Relaxed structures: PbSe

The outermost plane of Pb on both faces of a (110) film of PbSe was replaced by Ge, Cd or Sn. The film has 12 atoms in its cell. They relaxed, at the in-plane lattice that an earlier step gave it.

A (110) film of PbSe, about 13 Å thick, relaxed in rev-vdW-DF2 (VASP):
12
Lattice="4.393 0 0 0 6.2126 0 0 0 23.9924" pbc="T T F"
Se 2.196 0 6.611
Pb 2.196 3.106 6.65
Pb 0 0 8.511
Se 0 3.106 8.53
Se 2.196 0 11.023
Pb 2.196 3.106 11.029
Pb 0 0 12.963
Se 0 3.106 12.97
Se 2.196 0 15.462
Pb 2.196 3.106 15.482
Pb 0 0 17.342
Se 0 3.106 17.381

A (110) film of PbSe, about 13 Å thick, relaxed in r2SCAN+rVV10 (VASP):
12
Lattice="4.393 0 0 0 6.2126 0 0 0 23.9924" pbc="T T F"
Se 2.196 0 6.67
Pb 2.196 3.106 6.672
Pb 0 0 8.54
Se 0 3.106 8.521
Pb 2.196 3.106 11.026
Se 2.196 0 11.058
Se 0 3.106 12.935
Pb 0 0 12.967
Se 2.196 0 15.471
Pb 2.196 3.106 15.452
Pb 0 0 17.32
Se 0 3.106 17.323

A (110) film of PbSe, about 13 Å thick, with Ge for the outermost Pb, relaxed in rev-vdW-DF2 (VASP):
12
Lattice="4.393 0 0 0 6.2126 0 0 0 23.9944" pbc="T T F"
Se 2.196 0 6.654
Ge 2.196 3.106 6.841
Se 0 3.106 8.394
Pb 0 0 8.502
Pb 2.196 3.106 11.002
Se 2.196 0 11.084
Se 0 3.106 12.911
Pb 0 0 12.993
Pb 2.196 3.106 15.493
Se 2.196 0 15.6
Ge 0 0 17.154
Se 0 3.106 17.341

A (110) film of PbSe, about 13 Å thick, with Ge for the outermost Pb, relaxed in r2SCAN+rVV10 (VASP):
12
Lattice="4.393 0 0 0 6.2126 0 0 0 23.9944" pbc="T T F"
Se 2.196 0 6.708
Ge 2.196 3.106 6.866
Se 0 3.106 8.385
Pb 0 0 8.527
Pb 2.196 3.106 11
Se 2.196 0 11.117
Se 0 3.106 12.878
Pb 0 0 12.995
Pb 2.196 3.106 15.468
Se 2.196 0 15.609
Ge 0 0 17.129
Se 0 3.106 17.286

A (110) film of PbSe, about 13 Å thick, with Cd for the outermost Pb, relaxed in rev-vdW-DF2 (VASP):
12
Lattice="4.393 0 0 0 6.2126 0 0 0 23.9944" pbc="T T F"
Se 2.196 0 6.563
Cd 2.196 3.106 6.983
Pb 0 0 8.458
Se 0 3.106 8.452
Se 2.196 0 11.037
Pb 2.196 3.106 11.039
Pb 0 0 12.956
Se 0 3.106 12.957
Se 2.196 0 15.543
Pb 2.196 3.106 15.536
Cd 0 0 17.011
Se 0 3.106 17.432

A (110) film of PbSe, about 13 Å thick, with Cd for the outermost Pb, relaxed in r2SCAN+rVV10 (VASP):
12
Lattice="4.393 0 0 0 6.2126 0 0 0 23.9944" pbc="T T F"
Se 2.196 0 6.595
Cd 2.196 3.106 7.038
Se 0 3.106 8.449
Pb 0 0 8.459
Se 2.196 0 11.057
Pb 2.196 3.106 11.05
Pb 0 0 12.944
Se 0 3.106 12.938
Se 2.196 0 15.546
Pb 2.196 3.106 15.536
Cd 0 0 16.956
Se 0 3.106 17.4

A (110) film of PbSe, about 13 Å thick, with Sn for the outermost Pb, relaxed in rev-vdW-DF2 (VASP):
12
Lattice="4.393 0 0 0 6.2126 0 0 0 23.9944" pbc="T T F"
Se 2.196 0 6.655
Sn 2.196 3.106 6.653
Se 0 3.106 8.444
Pb 0 0 8.53
Pb 2.196 3.106 11.001
Se 2.196 0 11.069
Se 0 3.106 12.925
Pb 0 0 12.994
Pb 2.196 3.106 15.464
Se 2.196 0 15.55
Sn 0 0 17.341
Se 0 3.106 17.34

A (110) film of PbSe, about 13 Å thick, with Sn for the outermost Pb, relaxed in r2SCAN+rVV10 (VASP):
12
Lattice="4.393 0 0 0 6.2126 0 0 0 23.9944" pbc="T T F"
Se 2.196 0 6.713
Sn 2.196 3.106 6.674
Se 0 3.106 8.428
Pb 0 0 8.556
Pb 2.196 3.106 10.999
Se 2.196 0 11.104
Se 0 3.106 12.89
Pb 0 0 12.995
Pb 2.196 3.106 15.438
Se 2.196 0 15.566
Sn 0 0 17.32
Se 0 3.106 17.281
